Crystal record: MnPbS2 (C2/m)

MnPbS2 was derived from MnSnS2 (R-3m; itself made from MnS by substitution) by replacing Sn by Pb.

How was it computed?
Structure relaxed by PBE in the program VASP. Also run on that structure: PBEsol (GPAW). Relaxed separately: the machine-learned potential PET-OMat-S.

Computing times, on virtual CPUs of a shared server
Method | k-points | One run
PBE (VASP) | 10×6×6 | not given
PBEsol (GPAW) | 10×6×6 | 4 min on 8 CPUs
TPSS (VASP) | 10×6×6 | not given
PET-OMat-S | n/a | under 1 s on 1 CPU
One run is the wall time to compute the 8-atom cell from scratch, at fixed geometry with those k-points, plus any analysis of its bands, orbitals and charges, which differs between methods.

The relaxed crystal lies within 0.1 Å of the higher symmetry R-3m. In a test of crystals so near a higher symmetry, about one in twenty had stopped over 1 meV per atom short of its minimum. Spin-orbit coupling is left out of the properties listed below, though the crystal holds Pb. The formation energy's elemental references include antiferromagnetic fcc Mn and the S8 molecule. Bulk MnPbS2 was computed with one antiparallel order, which can lower its symmetry. At its relaxed geometry under PBE, the parallel order ends about 35 meV per magnetic atom higher, and no other order was tried.

What does the calculation predict?
Band gap (eV): PBE gives 0.48, PBEsol gives 0.31
Formation energy (eV/atom): PBE gives −0.485, PET-OMat-S gives −0.488
Volume per atom (Å³): PBE gives 21.69, PET-OMat-S gives 21.86
Bulk modulus (GPa): PET-OMat-S gives 61
Harmonic-mean hole mass (m_e): PBE gives 0.32

In PBE the gap is indirect; the valence edge is mainly S p and Mn d; the conduction edge is mainly Pb p and S p.

What is known of its stability?
At 0 K, PET-OMat-S finds no imaginary vibration in a supercell of 64 atoms.

Where are the atoms?
Monoclinic, C2/m (No. 12), with a = 6.757 Å, b = 3.889 Å, c = 6.984 Å, β = 109.0°
S 4i (0.234, 0, 0.705)
Mn 2d (0, 1/2, 1/2)
Pb 2a (0, 0, 0)

Mn has 6 S at 2.62 to 2.63 Å; Pb has 6 S at 2.97 to 2.98 Å.